Tetragonal Zn4SSe2Te from first principles

The starting structure is that of ZnSe (F-43m), with 1/4 of the Se replaced by Te and 1/4 of the Se replaced by S in one ordered arrangement.

VASP relaxed the cell in PBE, with PBE PAW potentials (S, Zn, Se, Te), a 450 eV cutoff, Gaussian smearing of 0.02 eV. That geometry also served for the hybrid HSE06@PBE (GPAW). A copy was also relaxed with the machine-learned potential PET-OMAD-S.

Computing times, on virtual CPUs of a shared server
Method | k-points | One run
PBE (VASP) | 6×6×6 | not given
GLLB-SC (GPAW) | 6×6×6 | 6.1 min on 2 CPUs
HSE06@PBE (GPAW) | 3×3×3 | 4 min on 2 CPUs
PET-OMAD-S | n/a | 1.9 s on 1 CPU
One run is the wall time to compute the 8-atom cell from scratch, at fixed geometry with those k-points, plus any analysis of its bands, orbitals and charges, which differs between methods.

Spin-orbit coupling is left out of the properties listed below, though the crystal holds Te. The formation energy's elemental references include the S8 molecule.

Property | Method and value
Band gap (eV) | PBE gives 1.15, HSE06@PBE gives 2.07
Formation energy (eV/atom) | PBE gives −0.645, PET-OMAD-S gives −0.620
Volume per atom (Å³) | PBE gives 24.08, PET-OMAD-S gives 22.84
Bulk modulus (GPa) | PBE gives 55, PET-OMAD-S gives 61
Harmonic-mean electron mass (m_e) | PBE gives 0.102
Harmonic-mean hole mass (m_e) | PBE gives 0.23

In PBE the gap is direct; the valence edge is mainly Se p and Te p.

At 0 K, PBE finds no imaginary vibration at the zone centre.

data_Zn4SSe2Te
_symmetry_space_group_name_H-M 'I-4'
_symmetry_Int_Tables_number 82
_cell_length_a 5.78
_cell_length_b 5.78
_cell_length_c 11.532
_cell_angle_alpha 90
_cell_angle_beta 90
_cell_angle_gamma 90
loop_
_atom_site_label
_atom_site_fract_x
_atom_site_fract_y
_atom_site_fract_z
S1 0 0 0
Zn1 0.2478 0.2698 0.3826
Se1 0 0.5 0.25
Se2 0 0 0.5
Te1 0.5 0 0.25

Zn has 1 S at 2.39, 2 Se at 2.48 to 2.51 and 1 Te at 2.63 Å.